Relaxed structures: SrGa2Al2

In SrGa2Al2, every Al atom was replaced by Zn, In or Sn. Each began in the structure of SrGa2Al2, and the atoms and the lattice relaxed within its symmetry.

SrGa2Al2 (Imm2), relaxed in PBE (VASP):
{"group": "Imm2", "cell": {"a": 4.438, "b": 4.496, "c": 11.001}, "sites": [["Al", "2a", 0, 0, 0.3823], ["Al", "2b", 0, 0.5, 0.2491], ["Ga", "2a", 0, 0, 0.6156], ["Ga", "2b", 0, 0.5, 0.75], ["Sr", "2a", 0, 0, 0.003]]}

SrGa2In2 (Imm2), held on the lattice of SrGa2Al2, relaxed in PBE (VASP):
{"group": "Imm2", "cell": {"a": 4.438, "b": 4.495, "c": 11.004}, "sites": [["Ga", "2a", 0, 0, 0.7407], ["Ga", "2b", 0, 0.5, 0.6191], ["In", "2a", 0, 0, 0.2455], ["In", "2b", 0, 0.5, 0.3903], ["Sr", "2b", 0, 0.5, 0.0043]]}
